Tetragonal TaVNi2Al2 from first principles

TaVNi2Al2 was derived from TaPtAl (F-43m) by replacing 50% of the Ta by V in an ordered pattern, then replacing Pt by Ni.

Our DFT code relaxed the cell in r2SCAN, with our DFT code's soft PAW datasets, plane waves to 500 eV, Gaussian smearing of 0.02 eV. That geometry also served for the hybrid HSE06 (Quantum ESPRESSO). A copy was also relaxed with PBEsol (GPAW) and the hybrid HSEsol+SOC (our DFT code).

Computing times, on virtual CPUs of a shared AMD EPYC server
Method | k-points | One run
r2SCAN (our DFT code) | 6×6×5 | 28 s on 1 CPU
r2SCAN (GPAW) | 6×6×5 | not given
PBEsol (GPAW) | 6×6×5 | not given
HSE06 (Quantum ESPRESSO) | 4×4×3 | not given
HSEsol+SOC (our DFT code) | 4×4×3 | 1.9 min on 2 CPUs
PBEsol+DMFT (w2dynamics) | 10×10×8 | not given
One run is the wall time to compute the 6-atom cell from scratch, at fixed geometry with those k-points, plus any analysis of its bands, orbitals and charges, which differs between methods. Semilocal runs correct the energies, forces and stresses of HSEsol+SOC (our DFT code) for a coarse k-mesh, and a single run's time leaves them out. DMFT's k-points and times are for primitive cells, which can have fewer atoms, and one run covers its bands and all the iterations of its loop.

The properties listed below are for a state with no moment on Ni. HSEsol is HSE06's screened hybrid on PBEsol in place of PBE.

The crystal is tetragonal (P-4m2). Its primitive cell in POSCAR format:
TaVNi2Al2
1.0
2.8259 2.8259 0
-2.8259 2.8259 0
0 0 5.6455
Al V Ta Ni
2 1 1 2
Direct
0 0 0.5
0.5 0.5 0
0 0 0
0.5 0.5 0.5
0.5 0 0.7571
0 0.5 0.2429

Property | Method and value
Band gap (eV) | r2SCAN gives 0.09, HSE06 gives 0.00, PBEsol gives 0.00, HSEsol+SOC gives 0.08
Formation energy (eV/atom) | r2SCAN gives −0.289, PBEsol gives −0.251
Volume per atom (Å³) | r2SCAN gives 15.03, PBEsol gives 14.92, HSEsol+SOC gives 14.55
Bulk modulus (GPa) | PBEsol gives 162
Shear modulus (GPa) | PBEsol gives 82
Debye temperature from elasticity (K) | PBEsol gives 446
Highest TO phonon at Γ (cm⁻¹) | r2SCAN gives 372, PBEsol gives 368

The r2SCAN gap is so narrow that the bands may be crossed or inverted. The machine-learned potential MACE-MPA-0 disagrees on the shear modulus, giving 51 GPa. Dynamical mean-field theory (PBEsol+DMFT in w2dynamics; U = 8.5 eV and J = 0.93 eV on Ni d; U = 4.9 eV and J = 0.64 eV on V d) describes the paramagnet at 600 K. Such results depend on U and J. The paramagnet is a semimetal, or has a gap too narrow to survive at this temperature. It has no large unscreened d moment.

At 0 K, r2SCAN finds no imaginary vibration at the zone centre.